Relaxed structures: Gd2B3C2

Superlattices of Gd2B3C2 and Er2B3C2 were built with (010) interfaces. Each has n planes of Gd and then n of Er, and n was varied. Each stands free: its atoms and lattice relaxed, so the two kinds of layer share one in-plane lattice. The two pure crystals are given unstrained, in the same structure.

GdErB3C2 (Amm2), 1 + 1 superlattice, spin-polarized, relaxed in r2SCAN:
{"group": "Amm2", "cell": {"a": 3.655, "b": 3.391, "c": 13.669}, "sites": [["B", "2b", 0.5, 0, 0.2833], ["B", "2b", 0.5, 0, 0.5006], ["B", "2b", 0.5, 0, 0.7179], ["C", "2b", 0.5, 0, 0.3954], ["C", "2b", 0.5, 0, 0.6052], ["Er", "2a", 0, 0, 0.8631], ["Gd", "2a", 0, 0, 0.1345]]}

GdErB3C2 (Pmmm), 2 + 2 superlattice, spin-polarized, relaxed in r2SCAN:
{"group": "Pmmm", "cell": {"a": 3.392, "b": 3.653, "c": 13.671}, "sites": [["B", "1f", 0.5, 0.5, 0], ["B", "1g", 0, 0.5, 0.5], ["B", "2r", 0, 0.5, 0.283], ["B", "2t", 0.5, 0.5, 0.2176], ["C", "2r", 0, 0.5, 0.3952], ["C", "2t", 0.5, 0.5, 0.1049], ["Er", "2s", 0.5, 0, 0.3633], ["Gd", "2q", 0, 0, 0.1347]]}

Er2B3C2 (Cmmm), spin-polarized, relaxed in r2SCAN:
{"group": "Cmmm", "cell": {"a": 3.355, "b": 13.662, "c": 3.583}, "sites": [["B", "2c", 0, 0.5, 0.5], ["B", "4j", 0, 0.2825, 0.5], ["C", "4j", 0, 0.3951, 0.5], ["Er", "4i", 0, 0.1368, 0]]}
